Relaxed structures: Ba3NiO4

In Ba3NiO4, one Ni atom in 4 was replaced by Zn or Ge. All runs used one cell of 32 atoms, in which the atoms and the lattice relaxed.

Zn substituting for Ni in Ba3NiO4 (R-3c), 1 in 4, spin-polarized, relaxed in HSE06:
{"group": "R32", "cell": {"a": 7.852, "c": 33.231}, "sites": [["Ba", "9d", 0, 0.5857, 0], ["Ba", "9e", 0, 0.5836, 0.5], ["Ba", "18f", 0.0036, 0.4167, 0.2499], ["Ni", "3b", 0, 0, 0.5], ["Ni", "6c", 0, 0, 0.2474], ["O", "6c", 0, 0, 0.1248], ["O", "6c", 0, 0, 0.3764], ["O", "9d", 0, 0.2392, 0], ["O", "9e", 0, 0.2324, 0.5], ["O", "18f", 0.0014, 0.768, 0.7497], ["Zn", "3a", 0, 0, 0]]}

Zn substituting for Ni in Ba3NiO4 (R-3c), 1 in 4, spin-polarized, relaxed in PBEsol:
{"group": "R32", "cell": {"a": 7.759, "c": 32.946}, "sites": [["Ba", "9d", 0, 0.5841, 0], ["Ba", "9e", 0, 0.586, 0.5], ["Ba", "18f", 0.0047, 0.4159, 0.7496], ["Ni", "3a", 0, 0, 0], ["Ni", "6c", 0, 0, 0.2505], ["O", "6c", 0, 0, 0.1231], ["O", "6c", 0, 0, 0.3757], ["O", "9d", 0, 0.2333, 0], ["O", "9e", 0, 0.2414, 0.5], ["O", "18f", 0.0007, 0.767, 0.2503], ["Zn", "3b", 0, 0, 0.5]]}

Zn substituting for Ni in Ba3NiO4 (R-3c), 1 in 4, spin-polarized, relaxed in r2SCAN:
{"group": "R32", "cell": {"a": 7.847, "c": 33.299}, "sites": [["Ba", "9d", 0, 0.584, 0], ["Ba", "9e", 0, 0.5858, 0.5], ["Ba", "18f", 0.0041, 0.4163, 0.7499], ["Ni", "3a", 0, 0, 0], ["Ni", "6c", 0, 0, 0.2528], ["O", "6c", 0, 0, 0.1237], ["O", "6c", 0, 0, 0.3756], ["O", "9d", 0, 0.2315, 0], ["O", "9e", 0, 0.239, 0.5], ["O", "18f", 0.0018, 0.7688, 0.2498], ["Zn", "3b", 0, 0, 0.5]]}

Ge substituting for Ni in Ba3NiO4 (R-3c), 1 in 4, spin-polarized, relaxed in HSE06:
{"group": "R3", "cell": {"a": 7.801, "c": 33.975}, "sites": [["Ba", "9b", 0.0005, 0.4185, 0.1211], ["Ba", "9b", 0.0012, 0.5831, 0.3728], ["Ba", "9b", 0.0034, 0.4209, 0.6238], ["Ba", "9b", 0.0878, 0.753, 0.2077], ["Ge", "3a", 0, 0, 0.8588], ["Ni", "3a", 0, 0, 0.1279], ["Ni", "3a", 0, 0, 0.3723], ["Ni", "3a", 0, 0, 0.6225], ["O", "3a", 0, 0, 0.2463], ["O", "3a", 0, 0, 0.5005], ["O", "3a", 0, 0, 0.743], ["O", "3a", 0, 0, 0.9978], ["O", "9b", 0.1011, 0.6704, 0.7916], ["O", "9b", 0.1021, 0.4309, 0.0423], ["O", "9b", 0.1035, 0.6746, 0.2923], ["O", "9b", 0.1199, 0.4479, 0.5478]]}

Ge substituting for Ni in Ba3NiO4 (R-3c), 1 in 4, spin-polarized, relaxed in PBEsol:
{"group": "R3", "cell": {"a": 7.716, "c": 33.535}, "sites": [["Ba", "9b", 0.0011, 0.5787, 0.126], ["Ba", "9b", 0.0832, 0.7487, 0.9609], ["Ba", "9b", 0.0841, 0.3342, 0.7098], ["Ba", "9b", 0.0843, 0.3362, 0.2123], ["Ge", "3a", 0, 0, 0.1429], ["Ni", "3a", 0, 0, 0.376], ["Ni", "3a", 0, 0, 0.626], ["Ni", "3a", 0, 0, 0.875], ["O", "3a", 0, 0, 0.0025], ["O", "3a", 0, 0, 0.2571], ["O", "3a", 0, 0, 0.5015], ["O", "3a", 0, 0, 0.7526], ["O", "9b", 0.0019, 0.2351, 0.626], ["O", "9b", 0.004, 0.7677, 0.3759], ["O", "9b", 0.0042, 0.7675, 0.8754], ["O", "9b", 0.0045, 0.2228, 0.1203]]}

Ge substituting for Ni in Ba3NiO4 (R-3c), 1 in 4, spin-polarized, relaxed in r2SCAN:
{"group": "R3", "cell": {"a": 7.802, "c": 33.956}, "sites": [["Ba", "9b", 0.0014, 0.5797, 0.1253], ["Ba", "9b", 0.0838, 0.7494, 0.9602], ["Ba", "9b", 0.0845, 0.3358, 0.212], ["Ba", "9b", 0.0856, 0.3354, 0.7091], ["Ge", "3a", 0, 0, 0.1416], ["Ni", "3a", 0, 0, 0.3779], ["Ni", "3a", 0, 0, 0.6279], ["Ni", "3a", 0, 0, 0.8721], ["O", "3a", 0, 0, 0.0018], ["O", "3a", 0, 0, 0.2567], ["O", "3a", 0, 0, 0.5005], ["O", "3a", 0, 0, 0.7527], ["O", "9b", 0.0027, 0.7681, 0.8755], ["O", "9b", 0.0035, 0.2345, 0.6247], ["O", "9b", 0.0045, 0.219, 0.1193], ["O", "9b", 0.0061, 0.7701, 0.3746]]}
